Ta2WVC2 (Pm)

This crystal was modelled from Ta2WMoC2 (Pm; itself made from Mo2C by substitution) by replacing Mo by V.

Structure relaxed by r2SCAN in our DFT code. Relaxed separately: PBEsol (our DFT code).

Computing times, on virtual CPUs of a shared Intel Xeon server
Method | k-points | One run
r2SCAN (our DFT code) | 8×12×7 | 2.4 min on 1 CPU
PBEsol (our DFT code) | 8×12×7 | 96 s on 1 CPU
v2-sregTM (VASP) | 8×12×7 | not given
LAK (VASP) | 8×12×7 | not given
HSE06 (our DFT code) | 7×10×6 | 2.1 min on 4 CPUs
HISS (our DFT code) | 7×10×6 | 2 min on 4 CPUs
One run is the wall time to compute the 6-atom cell from scratch, at fixed geometry with those k-points, plus any analysis of its bands, orbitals and charges, which differs between methods.

The formation energy's elemental references include diamond-cubic C. The plasma energy is the unscreened one, from the bands' slopes on the Fermi surface, which was sampled on a fine grid of its own, and not on the k-mesh. It is not the plasmon's energy, which is shifted by transitions between bands. Among metals that have been measured, Drude fits to optical data mostly come within 10% of such values for simple and noble metals. They are up to about 40% lower for transition metals and their compounds, and lower still for strongly correlated ones. The mean over directions is a root mean square. Spin-orbit coupling can matter with Ta and W: in tests on metals with 5d elements, it lowered the plasma energy by 5% typically and 17% at most. The resistivity is only the part that phonons cause in a perfect, ordered crystal, by the Boltzmann equation with harmonic phonons and no thermal expansion. In tests, half of 74 compounds measured 1.1 to 2 times r2SCAN's value, or 1.2 to 2.1 times PBEsol's, in part from their defects. A quarter measured more, carbides often several times as much, and a few about a third less than was computed. Spin-orbit coupling is left out, and can matter with Ta or W: in tests with Ta, W, Re, Ir and Pt, leaving it out put the resistivity 4 to 36% low. The mean over directions is the inverse of the mean conductivity, and is near a polycrystal's value.

The crystal is monoclinic (Pm). Its primitive cell in JSON:
{"lattice_angstrom": [[4.7727, 0.0, 0.0444], [0.0, 3.0481, 0.0], [0.051, 0.0, 5.2509]], "species": ["C", "C", "V", "Ta", "Ta", "W"], "fractional": [[0.5025, 0.0, 0.0043], [0.5092, 0.5, 0.4956], [0.735, 0.0, 0.3277], [0.2357, 0.5, 0.1764], [0.7631, 0.5, 0.8263], [0.2545, 0.0, 0.6697]]}

Method | Formation energy (eV/atom) | Volume per atom (Å³) | Resistivity from phonons at 300 K (mean over directions), in μΩ cm | Drude plasma energy (mean over directions), in eV
r2SCAN | −0.529 | 12.73 | 19.3 | 4.36
PBEsol | −0.497 | 12.56 | 16.9 | 4.22

It has no band gap in r2SCAN, and the states at the Fermi level are mainly V d, Ta d and W d. It has none in HSE06 or HISS either.

At 0 K, r2SCAN finds no imaginary vibration in a supercell of 144 atoms.